Crystal record: Ti2RuNi2Ga5 (P4/mmm)

Ti2RuNi2Ga5 was built from Ti2RuNi2Al5 (P4/mmm; itself made from NiAl by substitution) by replacing Al by Ga.

How was it computed?
Structure relaxed by r2SCAN in our DFT code. Also run on that structure: the hybrid HSE06 (our DFT code). Relaxed separately: PBEsol (our DFT code) and the machine-learned potential PET-OMat-S.

Computing times, on virtual CPUs of a shared AMD EPYC server
Method | k-points | One run
r2SCAN (our DFT code) | 12×12×2 | 86 s on 1 CPU
r2SCAN (GPAW) | 12×12×2 | not given
PBEsol (our DFT code) | 12×12×2 | 53 s on 1 CPU
HSE06 (our DFT code) | 11×11×2 | 83 s on 6 CPUs
PET-OMat-S | n/a | under 1 s on 1 CPU
One run is the wall time to compute the 10-atom cell from scratch, at fixed geometry with those k-points, plus any analysis of its bands, orbitals and charges, which differs between methods.

The properties listed below are for a state with no moment on Ni. HSE06 tends to make a metal's bands too wide and its moments too large, so a GGA is often nearer to measurement. The density of states is a broadened average over interpolated bands, and can be 20% or more from the value at the Fermi level itself.

Where are the atoms?
data_Ti2RuNi2Ga5
_symmetry_space_group_name_H-M 'P4/mmm'
_symmetry_Int_Tables_number 123
_cell_length_a 2.907
_cell_length_b 2.907
_cell_length_c 16.271
_cell_angle_alpha 90
_cell_angle_beta 90
_cell_angle_gamma 90
loop_
_atom_site_label
_atom_site_fract_x
_atom_site_fract_y
_atom_site_fract_z
Ga1 0.5 0.5 0.2687
Ga2 0.5 0.5 0.0932
Ga3 0.5 0.5 0.5
Ti1 0 0 0.3795
Ni1 0 0 0.181
Ru1 0 0 0

What is known of its stability?
At 0 K, PBEsol finds no imaginary vibration at the zone centre.

What does the calculation predict?
Formation energy (eV/atom): r2SCAN gives −0.428, PBEsol gives −0.440, PET-OMat-S gives −0.391
Volume per atom (Å³): r2SCAN gives 13.75, PBEsol gives 13.57, PET-OMat-S gives 14.13
Bulk modulus (GPa): PBEsol gives 152, PET-OMat-S gives 135
Density of states at E_F (states/eV per atom): r2SCAN gives 0.48, HSE06 gives 0.33, PBEsol gives 0.54
Shear modulus (GPa): PBEsol gives 69, PET-OMat-S gives 60
Debye temperature from elasticity (K): PBEsol gives 408, PET-OMat-S gives 382

It has no band gap in r2SCAN. It has none in HSE06 either.